Crystal record: SnGe4Si (P21)

The starting structure is that of Ge (P6_3/mmc), with 1/6 of the Ge replaced by Si and 1/6 of the Ge replaced by Sn in one ordered arrangement.

Method
r2SCAN: meta-GGA DFT (VASP), gave the structure
HSE06: hybrid DFT (VASP), at the r2SCAN geometry
PBEsol: plane-wave DFT (VASP), relaxed for itself
MACE-MPA-0: machine-learned potential, relaxed for itself

Computing times, on virtual CPUs of a shared server
Method | k-points | One run
r2SCAN (VASP) | 5×5×5 | not given
r2SCAN (GPAW) | 5×5×5 | 6 min on 8 CPUs
PBEsol (VASP) | 5×5×5 | not given
SCAN (GPAW) | 5×5×5 | 5.5 min on 8 CPUs
HSE06 (VASP) | 3×3×3 | not given
MACE-MPA-0 | n/a | under 1 s on 1 CPU
One run is the wall time to compute the 12-atom cell from scratch, at fixed geometry with those k-points, plus any analysis of its bands, orbitals and charges, which differs between methods.

Structure
{"space_group": "P21 (No. 4)", "abc_angstrom": [7.041, 6.711, 7.043], "angles": [90, 119.98, 90], "sites": [["Si", "2a", 0.4933, 0.0618, 0.3341], ["Ge", "2a", 0.1927, 0.4565, 0.6864], ["Ge", "2a", 0.4832, 0.4233, 0.3405], ["Ge", "2a", 0.1703, 0.9319, 0.0227], ["Ge", "2a", 0.1701, 0.5627, 0.008], ["Sn", "2a", 0.1715, 0.0639, 0.6701]]}

Si has 4 Ge at 2.39 to 2.43 Å; Sn has 4 Ge at 2.64 Å.

Stability
At 0 K, MACE-MPA-0 finds no imaginary vibration in a supercell of 24 atoms. In r2SCAN it is unstable against its elements.

Properties
Property | r2SCAN | HSE06 | PBEsol | MACE-MPA-0
Band gap (eV) | 0.24 | 0.55 | 0.00 | n/a
Formation energy (eV/atom) | 0.042 | n/a | 0.036 | 0.032
Volume per atom (Å³) | 24.02 | n/a | 23.90 | 24.60
Bulk modulus (GPa) | n/a | n/a | n/a | 64

The r2SCAN gap is so narrow that the bands may be crossed or inverted.